Crystal record: GdSmNi4B4 (P4/mmm)

The starting structure is that of GdYCo4B4 (P4/mmm), with Y replaced by Sm, and Co replaced by Ni.

Method
VASP relaxed the atoms and the lattice in PBE+U, with PBE PAW potentials (B, Ni_pv, Sm_3, Gd), a 520 eV cutoff, Gaussian smearing of 0.1 eV, U = 6 eV on Gd f and 8×8×3 k-points along the computed cell's own vectors. The spins are collinear and spin–orbit coupling is left out, so no moment has an orbital part. An atom's moment is the part within a sphere round it, so the atoms' moments needn't add up to the cell's. In a test, a search of spin orders like the one below ended with antiparallel spins for three in four known antiferromagnets, and with parallel ones for seven in eight ferromagnets.

Computing times, on virtual CPUs of a shared Intel Xeon server
Method | k-points | Work | Runs | Total CPU time
PBE+U (VASP) | 8×8×3 | 1 cell of 10 atoms, relaxed | 10 | 5.8 h
A total includes any relaxation, mostly from another method's geometry, and further runs for band edges, spin states, other properties or references, whose cells and meshes can differ.

The 4f electrons of Sm are frozen in the core, as in Sm³⁺, so no computed moment includes theirs. By Hund's rules the free ion has 0.71 μB, from spin and orbit together, and a crystal's field can lower that. The PBE+U formation energy is against the pure elements, each relaxed by the same method, and has no fitted corrections. In a test on known compounds, such values lay typically 0.05 eV per atom from measured enthalpies, and over 0.18 in one case of ten. It doesn't show whether the crystal is stable against other compounds.

Structure
The crystal is tetragonal (P4/mmm). Its 10-atom cell in extended XYZ format, in Å:
10
Lattice="3.5521 0 0 0 3.5521 0 0 0 9.7964" pbc="T T T"
B 1.776 1.776 1.388
B 0 0 6.375
B 0 0 3.422
B 1.776 1.776 8.408
Ni 0 1.776 2.421
Ni 1.776 0 7.375
Ni 1.776 0 2.421
Ni 0 1.776 7.375
Sm 1.776 1.776 4.898
Gd 0 0 0

Spin moments in μB, without the 4f electrons of Sm, in the same order of atoms:
PBE+U: 0.00 0.01 0.01 0.00 0.10 0.10 0.10 0.10 0.07 6.96

Results
Property | Method and value
Net spin moment of the 10-atom cell, without the 4f electrons of Sm | PBE+U gives 7.95 μB
Formation energy | PBE+U gives −0.384 eV/atom
Volume | PBE+U gives 12.36 Å³ per atom

In PBE+U the state given has parallel spins, and no gap or one of under 0.1 eV. Its spins started with sizes of 1.5 μB on Ni and 7 μB on Gd. The crystal was first relaxed from a start with the spin of Gd opposed to those of the 3d metals, and two other patterns of signs were then tried at that geometry. The first state is the one given. The nearest other had antiparallel spins that cancel, and lay 13 meV per atom of Gd above it. An order that wasn't tried may lie lower. The relaxation kept the symmetry of the atoms and their starting spins. Any distortions of under 0.02 Å were then averaged out.